Relaxed structures: LiH2N

In LiH2N, every Li atom was replaced by Na, K or Ag. Each began in the structure of LiH2N, and the atoms and the lattice relaxed within its symmetry.

LiH2N (I-4), relaxed in PBEsol+SOC (our DFT code):
{"group": "I-4", "cell": {"a": 4.906, "c": 10.241}, "sites": [["H", "8g", 0.0761, 0.1688, 0.3742], ["H", "8g", 0.1058, 0.7698, 0.1921], ["Li", "2a", 0, 0, 0], ["Li", "2d", 0, 0.5, 0.75], ["Li", "4f", 0, 0.5, 0.5077], ["N", "8g", 0.2335, 0.2449, 0.8834]]}

NaH2N (I-4), relaxed in PBEsol (VASP):
{"group": "I-4", "cell": {"a": 5.845, "c": 11.428}, "sites": [["H", "8g", 0.1302, 0.8607, 0.3777], ["H", "8g", 0.1543, 0.2452, 0.1908], ["N", "8g", 0.2308, 0.7479, 0.8843], ["Na", "2a", 0, 0, 0], ["Na", "2d", 0, 0.5, 0.75], ["Na", "4f", 0, 0.5, 0.0085]]}

KH2N (I-4), relaxed in PBEsol (VASP):
{"group": "I-4", "cell": {"a": 6.82, "c": 13.216}, "sites": [["H", "8g", 0.1439, 0.8335, 0.6152], ["H", "8g", 0.1756, 0.7675, 0.1737], ["K", "2a", 0, 0, 0], ["K", "2d", 0, 0.5, 0.75], ["K", "4f", 0, 0.5, 0.0152], ["N", "8g", 0.2169, 0.2597, 0.8909]]}

AgH2N (I-4), unstable to distortion according to a learned potential, relaxed in PBEsol+SOC (our DFT code):
{"group": "I-4", "cell": {"a": 5.145, "c": 13.318}, "sites": [["Ag", "2a", 0, 0, 0], ["Ag", "2d", 0, 0.5, 0.75], ["Ag", "4f", 0, 0.5, 0.5487], ["H", "8g", 0.0408, 0.2089, 0.1739], ["H", "8g", 0.0689, 0.7443, 0.3674], ["N", "8g", 0.2169, 0.234, 0.1387]]}
